Relaxed structures: RhTe

One point defect at a time was put into RhTe: Rh vacancy; Rh-on-Te antisite; N interstitial. The perfect cell has 32 atoms. Its lattice was held, and the atoms relaxed.

A neutral Rh vacancy in RhTe (P63/mmc), 32-atom cell, relaxed in PBEsol (GPAW):
{"group": "P-3m1", "cell": {"a": 8.023, "c": 11.212}, "sites": [["Rh", "1b", 0, 0, 0.5], ["Rh", "2c", 0, 0, 0.2374], ["Rh", "3e", 0, 0.5, 0], ["Rh", "3f", 0, 0.5, 0.5], ["Rh", "6i", 0.0128, 0.5064, 0.2512], ["Te", "2d", "1/3", "2/3", 0.381], ["Te", "2d", "1/3", "2/3", 0.8717], ["Te", "6i", 0.1648, 0.3296, 0.6276], ["Te", "6i", 0.1681, 0.3363, 0.1259]]}

A neutral Rh-on-Te antisite in RhTe (P63/mmc), 32-atom cell, relaxed in PBEsol (GPAW):
{"group": "P-6m2", "cell": {"a": 8.023, "c": 11.212}, "sites": [["Rh", "1a", 0, 0, 0], ["Rh", "2h", "1/3", "2/3", 0.1268], ["Rh", "2h", "1/3", "2/3", 0.3754], ["Rh", "6n", 0.3253, 0.1627, 0.1222], ["Rh", "6n", 0.3387, 0.1694, 0.3739], ["Te", "1b", 0, 0, 0.5], ["Te", "2i", "2/3", "1/3", 0.2424], ["Te", "3j", 0.0029, 0.5014, 0], ["Te", "3k", 0.0002, 0.5001, 0.5], ["Te", "6n", 0.1641, 0.3281, 0.2453]]}

A neutral N interstitial in RhTe (P63/mmc), 32-atom cell, relaxed in PBEsol (GPAW):
33
Lattice="8.0234 0 0 -4.0117 6.9484 0 0 0 11.2119" pbc="T T T"
Rh 3.995 6.937 0.015
Te 4.452 2.048 1.413
Te -0.107 2.324 1.413
N 2.606 2.6 1.413
Te -2.008 5.808 1.413
Te 1.988 5.778 1.413
Rh 5.99 3.508 2.848
Rh 0.041 6.892 2.843
Rh 3.995 6.937 2.811
Rh 1.773 3.562 2.905
Te 1.991 1.143 4.195
Te 3.953 4.6 4.177
Te 6.044 1.112 4.296
Te -0.093 4.657 4.339
Rh 3.994 0 5.642
Rh 2.004 3.427 5.644
Rh 5.981 3.419 5.641
Rh 4.043 6.892 5.618
Te 0.002 2.258 7.019
Te 3.984 2.295 7.019
Te -2.031 5.759 7.019
Te 2.01 5.756 7.019
Rh 3.994 0 8.396
Rh 2.004 3.427 8.394
Rh 5.981 3.419 8.397
Rh 4.043 6.892 8.42
Te 6.044 1.112 9.742
Te -0.093 4.657 9.699
Te 1.991 1.143 9.843
Te 3.953 4.6 9.861
Rh 1.773 3.562 11.133
Rh 5.99 3.508 11.19
Rh 0.041 6.892 11.195
